Ca2HfSnO6 (P4/mmm)

This crystal was built from Sr2RuSnO6 (P4/mmm; itself made from SrRuO3 by substitution) by replacing Ru by Ta, then replacing Ta by Hf, then replacing Sr by Ca.

The geometry is from PBEsol (VASP, 520 eV cutoff) under symmetry constraints. Single-point runs followed with the hybrid HSE06@PBE (GPAW). Values from the machine-learned potential SevenNet-0+D3(BJ) follow a separate relaxation.

A machine-learned potential finds that this structure, once disturbed, distorts and gains at least 162 meV per atom. The HSE06@PBE k-mesh misses a band edge, which was reached by a step of 0.35 eV along the PBEsol bands.

The crystal is tetragonal (P4/mmm). Its primitive cell in extended XYZ format, in Å:
10
Lattice="4.0528 0 0 0 4.0528 0 0 0 8.0458" pbc="T T T"
O 2.026 0 0
O 0 2.026 0
O 0 0 6.045
O 2.026 0 4.023
O 0 2.026 4.023
O 0 0 2
Ca 2.026 2.026 6.059
Ca 2.026 2.026 1.987
Hf 0 0 4.023
Sn 0 0 0

At 0 K, PBEsol finds it unstable, with imaginary vibration at the zone centre (down to 146i cm⁻¹).

Property | Method and value
Band gap (eV) | PBEsol gives 2.87, HSE06@PBE gives 4.61
Formation energy (eV/atom) | PBEsol gives −2.781, SevenNet-0+D3(BJ) gives −2.810
Volume per atom (Å³) | PBEsol gives 13.22, SevenNet-0+D3(BJ) gives 13.41
Harmonic-mean electron mass (m_e) | PBEsol gives 0.320
Mean electronic permittivity | PBEsol gives 4.29
Highest TO phonon at Γ (cm⁻¹) | PBEsol gives 832, SevenNet-0+D3(BJ) gives 822

In PBEsol the gap is indirect; the valence edge is mainly O p; the conduction edge is mainly Sn s and O s.

Computing times, on virtual CPUs of a shared server
Method | k-points | One run
PBEsol (VASP) | 6×6×3 | not given
rSCAN (GPAW) | 6×6×3 | 11 min on 2 CPUs
HSE06@PBE (GPAW) | 3×3×2 | 4.6 min on 2 CPUs
SevenNet-0+D3(BJ) | n/a | under 1 s on 1 CPU
One run is the wall time to compute the 10-atom cell from scratch, at fixed geometry with those k-points, plus any analysis of its bands, orbitals and charges, which differs between methods.